Relaxed structures: BaNi2AsSb

A uniaxial stress strained BaNi2AsSb along [001]. Positive strain is tensile. The atoms and the rest of the lattice relaxed, so that the only stress is the imposed one.

BaNi2AsSb (I4mm), +1.5% uniaxial strain along [001], relaxed in PBEsol (VASP):
{"group": "I4mm", "cell": {"a": 4.249, "c": 11.663}, "sites": [["As", "2a", 0, 0, 0.3436], ["Ba", "2a", 0, 0, 0.9918], ["Ni", "4b", 0, 0.5, 0.2591], ["Sb", "2a", 0, 0, 0.6464]]}

BaNi2AsSb (I4mm), +3% uniaxial strain along [001], relaxed in PBEsol (VASP):
{"group": "I4mm", "cell": {"a": 4.229, "c": 11.836}, "sites": [["As", "2a", 0, 0, 0.3435], ["Ba", "2a", 0, 0, 0.991], ["Ni", "4b", 0, 0.5, 0.2592], ["Sb", "2a", 0, 0, 0.6469]]}

BaNi2AsSb (I4mm), +4.5% uniaxial strain along [001], relaxed in PBEsol (VASP):
{"group": "I4mm", "cell": {"a": 4.208, "c": 12.008}, "sites": [["As", "2a", 0, 0, 0.3437], ["Ba", "2a", 0, 0, 0.9903], ["Ni", "4b", 0, 0.5, 0.2593], ["Sb", "2a", 0, 0, 0.6474]]}

BaNi2AsSb (I4mm), +4.5% uniaxial strain along [001], other dimensions held, relaxed in PBEsol (VASP):
{"group": "I4mm", "cell": {"a": 4.267, "c": 12.008}, "sites": [["As", "2a", 0, 0, 0.3411], ["Ba", "2a", 0, 0, 0.9909], ["Ni", "4b", 0, 0.5, 0.2593], ["Sb", "2a", 0, 0, 0.6494]]}
